Relaxed structures: CuTe

Sheets with different numbers of (001) layers were taken from layered CuTe, stacked as in the bulk. Each sheet stands free in vacuum, and its atoms and in-plane lattice relaxed.

CuTe (Pmmn), relaxed in LDA (CP2K):
{"group": "Pmmn", "origin": 2, "cell": {"a": 3.232, "b": 3.901, "c": 7.022}, "sites": [["Cu", "2b", 0.25, 0.75, 0.5322], ["Te", "2a", 0.25, 0.25, 0.773]]}

A sheet of CuTe (Pmmn), 1 layer, relaxed in r2SCAN+D3(BJ) (our DFT code):
4
Lattice="3.2494 0 0 0 3.943 0 0 0 16.9025" pbc="T T F"
Te 0 0 6.543
Cu 0 1.971 8.215
Cu 1.625 0 8.688
Te 1.625 1.971 10.36

A sheet of CuTe (Pmmn), 1 layer, relaxed in rVV10 (our DFT code):
4
Lattice="3.3152 0 0 0 3.9853 0 0 0 16.9025" pbc="T T F"
Te 0 0 6.485
Cu 0 1.993 8.202
Cu 1.658 0 8.7
Te 1.658 1.993 10.418

A sheet of CuTe (Pmmn), 1 layer, relaxed in LDA (CP2K):
4
Lattice="3.2261 0 0 0 3.8791 0 0 0 16.9025" pbc="T T F"
Te 0 0 6.529
Cu 0 1.94 8.227
Cu 1.613 0 8.675
Te 1.613 1.94 10.374

A sheet of CuTe (Pmmn), 2 layers, relaxed in r2SCAN+D3(BJ) (our DFT code):
8
Lattice="3.2456 0 0 0 3.9485 0 0 0 24.0077" pbc="T T F"
Te 0 0 6.574
Cu 0 1.974 8.245
Cu 1.623 0 8.725
Te 1.623 1.974 10.387
Te 0 0 13.621
Cu 0 1.974 15.283
Cu 1.623 0 15.763
Te 1.623 1.974 17.434

A sheet of CuTe (Pmmn), 2 layers, relaxed in rVV10 (our DFT code):
8
Lattice="3.317 0 0 0 4.0025 0 0 0 24.0077" pbc="T T F"
Te 0 0 6.468
Cu 0 2.001 8.18
Cu 1.659 0 8.682
Te 1.659 2.001 10.39
Te 0 0 13.618
Cu 0 2.001 15.325
Cu 1.659 0 15.828
Te 1.659 2.001 17.54

A sheet of CuTe (Pmmn), 2 layers, relaxed in LDA (CP2K):
8
Lattice="3.2295 0 0 0 3.89 0 0 0 24.0077" pbc="T T F"
Te 0 0 6.569
Cu 0 1.945 8.264
Cu 1.615 0 8.713
Te 1.615 1.945 10.408
Te 0 0 13.6
Cu 0 1.945 15.295
Cu 1.615 0 15.744
Te 1.615 1.945 17.439

A sheet of CuTe (Pmmn), 4 layers, relaxed in r2SCAN+D3(BJ) (our DFT code):
16
Lattice="3.2411 0 0 0 3.9541 0 0 0 38.2182" pbc="T T F"
Te 0 0 6.657
Cu 0 1.977 8.325
Cu 1.621 0 8.809
Te 1.621 1.977 10.469
Te 0 0 13.694
Cu 0 1.977 15.355
Cu 1.621 0 15.841
Te 1.621 1.977 17.501
Te 0 0 20.717
Cu 0 1.977 22.377
Cu 1.621 0 22.864
Te 1.621 1.977 24.524
Te 0 0 27.749
Cu 0 1.977 29.409
Cu 1.621 0 29.893
Te 1.621 1.977 31.562

A sheet of CuTe (Pmmn), 4 layers, relaxed in rVV10 (our DFT code):
16
Lattice="3.3198 0 0 0 4.0119 0 0 0 38.2182" pbc="T T F"
Te 0 0 6.461
Cu 0 2.006 8.168
Cu 1.66 0 8.672
Te 1.66 2.006 10.376
Te 0 0 13.59
Cu 0 2.006 15.294
Cu 1.66 0 15.8
Te 1.66 2.006 17.504
Te 0 0 20.714
Cu 0 2.006 22.419
Cu 1.66 0 22.925
Te 1.66 2.006 24.629
Te 0 0 27.842
Cu 0 2.006 29.546
Cu 1.66 0 30.05
Te 1.66 2.006 31.758

A sheet of CuTe (Pmmn), 4 layers, relaxed in LDA (CP2K):
16
Lattice="3.2306 0 0 0 3.8961 0 0 0 38.2182" pbc="T T F"
Te 0 0 6.658
Cu 0 1.948 8.349
Cu 1.615 0 8.8
Te 1.615 1.948 10.492
Te 0 0 13.677
Cu 0 1.948 15.37
Cu 1.615 0 15.822
Te 1.615 1.948 17.515
Te 0 0 20.704
Cu 0 1.948 22.397
Cu 1.615 0 22.848
Te 1.615 1.948 24.541
Te 0 0 27.726
Cu 0 1.948 29.418
Cu 1.615 0 29.869
Te 1.615 1.948 31.56
